Relaxed structures: SrCa3Ge2

Films of SrCa3Ge2 with (110) faces were cut to different thicknesses. Each has the bulk's composition, and bare surfaces. Indices refer to the conventional cell of the ordered crystal (Pmc21). The in-plane lattice was held at the bulk's, and all atoms relaxed.

SrCa3Ge2 (Pmc21), relaxed in r2SCAN:
{"group": "Pmc2_1", "cell": {"a": 4.894, "b": 9.054, "c": 7.91}, "sites": [["Ca", "2a", 0, 0.3301, 0.3695], ["Ca", "2b", 0.5, 0.1798, 0.6686], ["Ca", "2b", 0.5, 0.426, 0.0426], ["Ge", "2a", 0, 0.3562, 0.7562], ["Ge", "2b", 0.5, 0.149, 0.2798], ["Sr", "2a", 0, 0.0707, 0.0004]]}

SrCa3Ge2 (Pmc21), relaxed in r2SCAN+rVV10:
{"group": "Pmc2_1", "cell": {"a": 4.878, "b": 9.018, "c": 7.864}, "sites": [["Ca", "2a", 0, 0.3301, 0.3688], ["Ca", "2b", 0.5, 0.1795, 0.6695], ["Ca", "2b", 0.5, 0.4269, 0.0421], ["Ge", "2a", 0, 0.356, 0.7564], ["Ge", "2b", 0.5, 0.149, 0.2797], ["Sr", "2a", 0, 0.0698, 0.0006]]}

The (110) surface of SrCa3Ge2 (Pmc21), 4.3 Å film, relaxed in r2SCAN:
12
Lattice="7.9102 0 0 0 10.2918 0 0 0 16.6797" pbc="T T F"
Sr 7.238 9.888 6.813
Ca 3.332 7.789 7.124
Ca 4.852 4.659 7.24
Ca 0.955 2.76 7.263
Ge 2.194 0.056 8.191
Ge 6.085 7.354 8.262
Ge 2.13 5.261 8.418
Ge 6.149 2.267 8.488
Ca 0.897 7.956 9.44
Ca 4.91 9.856 9.416
Ca 7.287 4.826 9.556
Sr 3.283 2.728 9.867

The (110) surface of SrCa3Ge2 (Pmc21), 4.3 Å film, relaxed in PBEsol:
12
Lattice="7.7924 0 0 0 10.2208 0 0 0 16.6797" pbc="T T F"
Sr 7.112 9.819 6.827
Ca 3.276 7.751 7.097
Ca 0.939 2.775 7.231
Ca 4.791 4.606 7.23
Ge 2.171 0.084 8.176
Ge 6 7.279 8.261
Ge 2.104 5.25 8.419
Ge 6.068 2.223 8.503
Ca 0.895 7.923 9.45
Ca 4.835 9.754 9.448
Ca 7.172 4.778 9.582
Sr 3.216 2.71 9.853

The (110) surface of SrCa3Ge2 (Pmc21), 4.3 Å film, relaxed in r2SCAN+rVV10:
12
Lattice="7.8644 0 0 0 10.2532 0 0 0 16.6797" pbc="T T F"
Sr 7.182 9.857 6.808
Ca 3.308 7.76 7.105
Ca 4.831 4.63 7.237
Ca 0.951 2.764 7.252
Ge 2.188 0.065 8.175
Ge 6.054 7.319 8.255
Ge 2.122 5.249 8.425
Ge 6.12 2.25 8.505
Ca 0.899 7.938 9.443
Ca 4.883 9.804 9.428
Ca 7.24 4.808 9.575
Sr 3.25 2.711 9.872

The (110) surface of SrCa3Ge2 (Pmc21), 8.5 Å film, relaxed in r2SCAN:
24
Lattice="7.9102 0 0 0 10.2918 0 0 0 20.953" pbc="T T F"
Sr 7.487 9.812 6.734
Ca 4.659 4.716 6.998
Ca 1.451 2.554 7.476
Ca 2.817 7.667 7.576
Ge 6.338 2.345 7.805
Ge 5.791 7.433 7.926
Ge 2.235 5.046 8.93
Ca 7.211 5.042 8.946
Ca 5.005 10.117 8.947
Ge 2.034 10.197 8.892
Sr 4.038 2.901 10.297
Ca 0.249 8.187 10.298
Sr 0.083 1.746 10.656
Ca 4.204 6.752 10.655
Ca 1.05 4.822 12.006
Ca 3.256 9.898 12.007
Ge 6.19 9.893 12.023
Ge 5.989 4.742 12.061
Ge 1.836 7.506 13.027
Ge 2.383 2.302 13.148
Ca 6.772 7.272 13.377
Ca 5.406 2.094 13.477
Ca 0.704 10.223 13.955
Sr 3.532 5.127 14.219

The (110) surface of SrCa3Ge2 (Pmc21), 8.5 Å film, relaxed in r2SCAN+rVV10:
24
Lattice="7.8644 0 0 0 10.2532 0 0 0 20.953" pbc="T T F"
Sr 7.441 9.777 6.727
Ca 4.634 4.702 6.991
Ca 1.454 2.543 7.479
Ca 2.79 7.638 7.578
Ge 6.297 2.334 7.809
Ge 5.763 7.403 7.929
Ge 2.221 5.029 8.944
Ge 2.022 10.159 8.906
Ca 7.159 5.016 8.959
Ca 4.986 10.076 8.957
Sr 4.016 2.882 10.295
Ca 0.244 8.143 10.295
Sr 0.084 1.748 10.658
Ca 4.176 6.74 10.658
Ge 5.955 4.724 12.047
Ca 1.054 4.807 11.996
Ca 3.227 9.867 11.994
Ge 6.153 9.854 12.009
Ge 1.83 7.48 13.024
Ge 2.365 2.296 13.144
Ca 6.722 7.245 13.375
Ca 5.387 2.087 13.474
Ca 0.702 10.181 13.962
Sr 3.509 5.106 14.226

The (110) surface of SrCa3Ge2 (Pmc21), 12.8 Å film, relaxed in r2SCAN:
36
Lattice="7.9102 0 0 0 10.2918 0 0 0 25.2263" pbc="T T F"
Sr 7.446 9.807 6.675
Ca 4.692 4.701 6.954
Ca 1.487 2.48 7.537
Ca 2.777 7.609 7.626
Ge 6.343 2.317 7.773
Ge 5.794 7.41 7.877
Ge 2.32 4.997 8.913
Ca 7.266 4.994 8.895
Ge 1.932 10.133 8.898
Ca 4.929 10.108 8.896
Ca 0.048 8.171 10.228
Sr 4.149 2.898 10.308
Ca 4.417 6.829 10.684
Sr 7.896 1.758 10.754
Ca 1.413 4.968 11.786
Ca 2.853 9.917 11.824
Ge 5.864 9.78 11.91
Ge 6.299 4.693 11.969
Ge 2.344 2.278 13.257
Ge 1.909 7.483 13.316
Ca 5.369 2.003 13.44
Ca 6.808 7.346 13.402
Ca 0.462 0.142 14.542
Sr 3.941 5.213 14.473
Sr 0.194 4.072 14.919
Ca 4.003 9.091 14.998
Ca 3.31 1.977 16.331
Ge 6.275 1.974 16.313
Ge 5.887 7.129 16.328
Ca 0.974 7.155 16.33
Ge 1.839 9.853 17.349
Ge 2.388 4.654 17.454
Ca 6.732 9.654 17.6
Ca 5.442 4.491 17.689
Ca 0.737 2.27 18.272
Sr 3.491 7.456 18.551

The (110) surface of SrCa3Ge2 (Pmc21), 12.8 Å film, relaxed in PBEsol:
36
Lattice="7.7924 0 0 0 10.2208 0 0 0 25.2263" pbc="T T F"
Sr 7.341 9.747 6.713
Ca 4.62 4.677 6.976
Ca 1.486 2.475 7.561
Ca 2.716 7.572 7.638
Ge 6.243 2.292 7.813
Ge 5.715 7.353 7.91
Ca 7.14 4.949 8.947
Ge 2.295 4.983 8.94
Ca 4.875 10.025 8.948
Ge 1.895 10.077 8.924
Sr 4.077 2.872 10.315
Ca 0.071 8.087 10.254
Ca 4.322 6.8 10.705
Sr 7.783 1.751 10.765
Ca 1.406 4.923 11.801
Ca 2.798 9.863 11.834
Ge 5.79 9.708 11.931
Ge 6.194 4.652 11.976
Ge 2.298 2.271 13.251
Ge 1.894 7.436 13.296
Ca 5.302 2 13.426
Ca 6.694 7.28 13.393
Ca 0.426 0.123 14.522
Sr 3.887 5.172 14.462
Sr 0.181 4.051 14.912
Ca 3.967 9.057 14.972
Ge 6.191 1.94 16.286
Ca 3.244 1.974 16.279
Ca 0.979 7.119 16.278
Ge 5.791 7.066 16.302
Ge 1.819 9.79 17.316
Ge 2.346 4.63 17.414
Ca 6.612 9.572 17.588
Ca 5.383 4.448 17.665
Ca 0.723 2.246 18.251
Sr 3.444 7.397 18.513

The (110) surface of SrCa3Ge2 (Pmc21), 12.8 Å film, relaxed in r2SCAN+rVV10:
36
Lattice="7.8644 0 0 0 10.2532 0 0 0 25.2263" pbc="T T F"
Sr 7.401 9.766 6.678
Ca 4.668 4.682 6.954
Ca 1.489 2.469 7.542
Ca 2.752 7.58 7.627
Ge 6.302 2.301 7.787
Ge 5.765 7.377 7.892
Ge 2.307 4.98 8.93
Ca 7.215 4.969 8.916
Ge 1.922 10.095 8.915
Ca 4.911 10.063 8.915
Ca 0.06 8.121 10.241
Sr 4.121 2.874 10.31
Ca 4.372 6.809 10.693
Sr 7.856 1.753 10.757
Ca 1.412 4.937 11.796
Ca 2.83 9.882 11.831
Ge 5.835 9.746 11.917
Ge 6.258 4.675 11.968
Ge 2.325 2.27 13.258
Ge 1.903 7.452 13.309
Ca 5.344 2.008 13.431
Ca 6.763 7.316 13.396
Ca 0.44 0.136 14.533
Sr 3.924 5.192 14.47
Sr 0.189 4.071 14.916
Ca 3.992 9.077 14.985
Ca 3.283 1.976 16.31
Ge 6.239 1.965 16.296
Ca 0.979 7.135 16.312
Ge 5.854 7.103 16.312
Ge 1.833 9.821 17.335
Ge 2.37 4.643 17.44
Ca 6.684 9.618 17.599
Ca 5.421 4.476 17.685
Ca 0.735 2.263 18.272
Sr 3.468 7.432 18.548
